Relaxed structures: SnSiO4

In SnSiO4, every Sn atom was replaced by Ge, Zr or Hf. Each began in the structure of SnSiO4, and the atoms and the lattice relaxed within its symmetry.

SnSiO4 (F-43m), unstable to distortion according to a learned potential, relaxed in PBE (VASP):
{"group": "F-43m", "cell": {"a": 8.179}, "sites": [["O", "16e", 0.1145, 0.1145, 0.6145], ["Si", "4b", 0, 0, 0.5], ["Sn", "4d", 0.25, 0.25, 0.75]]}

ZrSiO4 (F-43m), relaxed in PBE (VASP):
{"group": "F-43m", "cell": {"a": 8.293}, "sites": [["O", "16e", 0.1139, 0.1139, 0.6139], ["Si", "4b", 0, 0, 0.5], ["Zr", "4d", 0.25, 0.25, 0.75]]}

GeSiO4 (F-43m), held on the lattice of SnSiO4, relaxed in PBE (VASP):
{"group": "F-43m", "cell": {"a": 8.179}, "sites": [["Ge", "4d", 0.25, 0.25, 0.75], ["O", "16e", 0.1202, 0.1202, 0.6202], ["Si", "4b", 0, 0, 0.5]]}
